Relaxed structures: Ba3HfTi2O9

A uniaxial stress strained Ba3HfTi2O9 along [010]. Positive strain is tensile. The atoms and the rest of the lattice relaxed, so that the only stress is the imposed one.

Ba3HfTi2O9 (Pmm2), -1.6% uniaxial strain along [010], relaxed in r2SCAN (VASP):
{"group": "Pmm2", "cell": {"a": 4.077, "b": 11.879, "c": 4.157}, "sites": [["Ba", "1a", 0, 0, 0.0126], ["Ba", "2g", 0, 0.3264, 0.0046], ["Hf", "1d", 0.5, 0.5, 0.4973], ["O", "1b", 0, 0.5, 0.4951], ["O", "1c", 0.5, 0, 0.4793], ["O", "1d", 0.5, 0.5, 0.9939], ["O", "2g", 0, 0.1636, 0.4929], ["O", "2h", 0.5, 0.1634, 0.9697], ["O", "2h", 0.5, 0.3253, 0.4845], ["Ti", "2h", 0.5, 0.1632, 0.5291]]}

Ba3HfTi2O9 (Pmm2), -1.6% uniaxial strain along [010], relaxed in PBE (VASP):
{"group": "Pmm2", "cell": {"a": 4.101, "b": 11.936, "c": 4.211}, "sites": [["Ba", "1a", 0, 0, 0.0179], ["Ba", "2g", 0, 0.3262, 0.0079], ["Hf", "1d", 0.5, 0.5, 0.4985], ["O", "1b", 0, 0.5, 0.4939], ["O", "1c", 0.5, 0, 0.4756], ["O", "1d", 0.5, 0.5, 0.9933], ["O", "2g", 0, 0.1635, 0.492], ["O", "2h", 0.5, 0.1633, 0.9652], ["O", "2h", 0.5, 0.3251, 0.4818], ["Ti", "2h", 0.5, 0.1631, 0.5333]]}

Ba3HfTi2O9 (Pmm2), -0.8% uniaxial strain along [010], relaxed in r2SCAN (VASP):
{"group": "Pmm2", "cell": {"a": 4.069, "b": 11.975, "c": 4.144}, "sites": [["Ba", "1a", 0, 0, 0.0114], ["Ba", "2g", 0, 0.3264, 0.004], ["Hf", "1d", 0.5, 0.5, 0.4971], ["O", "1b", 0, 0.5, 0.495], ["O", "1c", 0.5, 0, 0.4817], ["O", "1d", 0.5, 0.5, 0.9943], ["O", "2g", 0, 0.1637, 0.4916], ["O", "2h", 0.5, 0.1635, 0.9703], ["O", "2h", 0.5, 0.3254, 0.4863], ["Ti", "2h", 0.5, 0.1633, 0.5279]]}

Ba3HfTi2O9 (Pmm2), -0.8% uniaxial strain along [010], relaxed in PBE (VASP):
{"group": "Pmm2", "cell": {"a": 4.094, "b": 12.033, "c": 4.196}, "sites": [["Ba", "1a", 0, 0, 0.0165], ["Ba", "2g", 0, 0.3262, 0.0071], ["Hf", "1d", 0.5, 0.5, 0.4981], ["O", "1b", 0, 0.5, 0.494], ["O", "1c", 0.5, 0, 0.4783], ["O", "1d", 0.5, 0.5, 0.9939], ["O", "2g", 0, 0.1636, 0.4905], ["O", "2h", 0.5, 0.1633, 0.9659], ["O", "2h", 0.5, 0.3252, 0.484], ["Ti", "2h", 0.5, 0.1632, 0.532]]}

Ba3HfTi2O9 (Pmm2), +0.8% uniaxial strain along [010], relaxed in r2SCAN (VASP):
{"group": "Pmm2", "cell": {"a": 4.053, "b": 12.168, "c": 4.12}, "sites": [["Ba", "1a", 0, 0, 0.0097], ["Ba", "2g", 0, 0.3263, 0.0033], ["Hf", "1d", 0.5, 0.5, 0.4971], ["O", "1b", 0, 0.5, 0.4948], ["O", "1c", 0.5, 0, 0.4852], ["O", "1d", 0.5, 0.5, 0.9949], ["O", "2g", 0, 0.1638, 0.4895], ["O", "2h", 0.5, 0.1636, 0.9714], ["O", "2h", 0.5, 0.3255, 0.489], ["Ti", "2h", 0.5, 0.1635, 0.5258]]}

Ba3HfTi2O9 (Pmm2), +0.8% uniaxial strain along [010], relaxed in PBE (VASP):
{"group": "Pmm2", "cell": {"a": 4.078, "b": 12.227, "c": 4.171}, "sites": [["Ba", "1a", 0, 0, 0.0144], ["Ba", "2g", 0, 0.3261, 0.0061], ["Hf", "1d", 0.5, 0.5, 0.4979], ["O", "1b", 0, 0.5, 0.4941], ["O", "1c", 0.5, 0, 0.4823], ["O", "1d", 0.5, 0.5, 0.9949], ["O", "2g", 0, 0.1637, 0.4879], ["O", "2h", 0.5, 0.1634, 0.9669], ["O", "2h", 0.5, 0.3254, 0.4872], ["Ti", "2h", 0.5, 0.1634, 0.5299]]}

Ba3HfTi2O9 (Pmm2), +1.6% uniaxial strain along [010], relaxed in r2SCAN (VASP):
{"group": "Pmm2", "cell": {"a": 4.046, "b": 12.265, "c": 4.11}, "sites": [["Ba", "1a", 0, 0, 0.009], ["Ba", "2g", 0, 0.3263, 0.0031], ["Hf", "1d", 0.5, 0.5, 0.4973], ["O", "1b", 0, 0.5, 0.4947], ["O", "1c", 0.5, 0, 0.4866], ["O", "1d", 0.5, 0.5, 0.9951], ["O", "2g", 0, 0.1638, 0.4885], ["O", "2h", 0.5, 0.1636, 0.9718], ["O", "2h", 0.5, 0.3256, 0.49], ["Ti", "2h", 0.5, 0.1636, 0.525]]}

Ba3HfTi2O9 (Pmm2), +1.6% uniaxial strain along [010], relaxed in PBE (VASP):
{"group": "Pmm2", "cell": {"a": 4.071, "b": 12.324, "c": 4.16}, "sites": [["Ba", "1a", 0, 0, 0.0136], ["Ba", "2g", 0, 0.3261, 0.0057], ["Hf", "1d", 0.5, 0.5, 0.498], ["O", "1b", 0, 0.5, 0.4942], ["O", "1c", 0.5, 0, 0.4839], ["O", "1d", 0.5, 0.5, 0.9953], ["O", "2g", 0, 0.1637, 0.4868], ["O", "2h", 0.5, 0.1635, 0.9673], ["O", "2h", 0.5, 0.3255, 0.4885], ["Ti", "2h", 0.5, 0.1635, 0.5291]]}

Ba3HfTi2O9 (Pmm2), +1.6% uniaxial strain along [010], other dimensions held, relaxed in r2SCAN (VASP):
{"group": "Pmm2", "cell": {"a": 4.06, "b": 12.265, "c": 4.131}, "sites": [["Ba", "1a", 0, 0, 0.0104], ["Ba", "2g", 0, 0.3263, 0.0038], ["Hf", "1d", 0.5, 0.5, 0.4975], ["O", "1b", 0, 0.5, 0.4946], ["O", "1c", 0.5, 0, 0.4857], ["O", "1d", 0.5, 0.5, 0.9951], ["O", "2g", 0, 0.1638, 0.4885], ["O", "2h", 0.5, 0.1636, 0.9698], ["O", "2h", 0.5, 0.3256, 0.4895], ["Ti", "2h", 0.5, 0.1636, 0.5265]]}

Ba3HfTi2O9 (Pmm2), +1.6% uniaxial strain along [010], other dimensions held, relaxed in PBE (VASP):
{"group": "Pmm2", "cell": {"a": 4.086, "b": 12.324, "c": 4.184}, "sites": [["Ba", "1a", 0, 0, 0.0155], ["Ba", "2g", 0, 0.3262, 0.0069], ["Hf", "1d", 0.5, 0.5, 0.4983], ["O", "1b", 0, 0.5, 0.4938], ["O", "1c", 0.5, 0, 0.4828], ["O", "1d", 0.5, 0.5, 0.9951], ["O", "2g", 0, 0.1637, 0.4868], ["O", "2h", 0.5, 0.1635, 0.965], ["O", "2h", 0.5, 0.3255, 0.4878], ["Ti", "2h", 0.5, 0.1635, 0.5306]]}
